Computed properties of YAlN2 (R3m)

YAlN2 was modelled from GaAlN2 (R3m; itself made from AlN by substitution) by replacing Ga by Y.

How was it computed?
We optimised the atoms and lattice with plane-wave PBEsol in VASP, keeping the symmetry. We then ran the hybrid HSE06@PBE (GPAW) on the result. For comparison we relaxed it with the machine-learned potential PET-OMat-S and LAK (VASP).

Computing times, on virtual CPUs of a shared server
Method | k-points | One run
PBEsol (VASP) | 11×11×11 | not given
LAK (VASP) | 11×11×11 | not given
HSE06@PBE (GPAW) | 6×6×6 | 11 min on 2 CPUs
PET-OMat-S | n/a | under 1 s on 1 CPU
One run is the wall time to compute the 4-atom cell from scratch, at fixed geometry with those k-points, plus any analysis of its bands, orbitals and charges, which differs between methods.

What does the calculation predict?
Property | Method and value
Band gap (eV) | PBEsol gives 1.81, HSE06@PBE gives 2.99, LAK gives 2.48
Formation energy (eV/atom) | PBEsol gives −1.276, PET-OMat-S gives −1.220
Volume per atom (Å³) | PBEsol gives 14.05, PET-OMat-S gives 14.47, LAK gives 14.48
Mean static permittivity | PBEsol gives 12.4
Bulk modulus (GPa) | PET-OMat-S gives 127
Harmonic-mean electron mass (m_e) | PBEsol gives 0.246, LAK gives 0.273

In PBEsol the gap is indirect; the valence edge is mainly N p.

What is known of its stability?
At 0 K, PBEsol finds almost no stiffness against one strain, though PBEsol in the program Quantum ESPRESSO finds no imaginary vibration at the zone centre.

Where are the atoms?
data_YAlN2
_symmetry_space_group_name_H-M 'R3m'
_symmetry_Int_Tables_number 160
_cell_length_a 3.378
_cell_length_b 3.378
_cell_length_c 17.064
_cell_angle_alpha 90
_cell_angle_beta 90
_cell_angle_gamma 120
loop_
_atom_site_label
_atom_site_fract_x
_atom_site_fract_y
_atom_site_fract_z
N1 0 0 0.3649
N2 0 0 0.8874
Al1 0 0 0.9977
Y1 0 0 0.5001

Y has 4 N at 2.16 to 2.31 Å; Al has 4 N at 1.88 to 2.03 Å.